Relaxed structures: Sc2GaAlO6

In Sc2GaAlO6, every Ga atom was replaced by Y, In or Bi. Each began in the structure of Sc2GaAlO6, and the atoms and the lattice relaxed within its symmetry.

Sc2InAlO6 (P-6m2), held on the lattice of Sc2GaAlO6, relaxed in PBEsol (Quantum ESPRESSO):
{"group": "P-6m2", "cell": {"a": 3.251, "c": 11.588}, "sites": [["Al", "1a", 0, 0, 0], ["In", "1d", "1/3", "2/3", 0.5], ["O", "1e", "2/3", "1/3", 0], ["O", "1f", "2/3", "1/3", 0.5], ["O", "2g", 0, 0, 0.1546], ["O", "2h", "1/3", "2/3", 0.3162], ["Sc", "2i", "2/3", "1/3", 0.2336]]}
